Pd2V2GeSi3 (Pm)

Pd2V2GeSi3 was derived from Pd2Ni2GeSi3 (Pm; itself made from NiSi by substitution) by replacing Ni by V.

PBE: plane-wave DFT (GPAW), gave the structure
PET-OMat-S: machine-learned potential, relaxed for itself

Computing times, on virtual CPUs of a shared server
Method | k-points | One run
PBE (GPAW) | 7×11×7 | 2.7 min on 8 CPUs
r2SCAN+rVV10 (VASP) | 7×11×7 | not given
PET-OMat-S | n/a | under 1 s on 1 CPU
One run is the wall time to compute the 8-atom cell from scratch, at fixed geometry with those k-points, plus any analysis of its bands, orbitals and charges, which differs between methods.

The density of states is a broadened average over interpolated bands, and can be 20% or more from the value at the Fermi level itself. The orbitals' densities at the program's own Fermi level add up to more than the PBE density of states. Two such values in three are over 10% too low, and some by half.

The crystal is monoclinic (Pm). Its primitive cell in POSCAR format:
Pd2V2GeSi3
1.0
0 5.7817 -0.0331
3.2471 0 0
0 0.0826 -6.3712
Si V Ge Pd
3 2 1 2
Direct
0.8275 0.5 0.5647
0.1717 0 0.435
0.6657 0 0.0661
0.5012 0 0.655
0.5004 0.5 0.3406
0.3446 0.5 0.9385
0.9928 0 0.8005
0.996 0.5 0.1998

Formation energy (eV/atom): PBE gives −0.344, PET-OMat-S gives −0.342
Volume per atom (Å³): PBE gives 14.95, PET-OMat-S gives 14.92
Bulk modulus (GPa): PET-OMat-S gives 142
Density of states at E_F (states/eV per atom): PBE gives 0.34

It has no band gap in PBE, and the states at the Fermi level are mainly V d.

At 0 K, PET-OMat-S finds no imaginary vibration in a supercell of 16 atoms.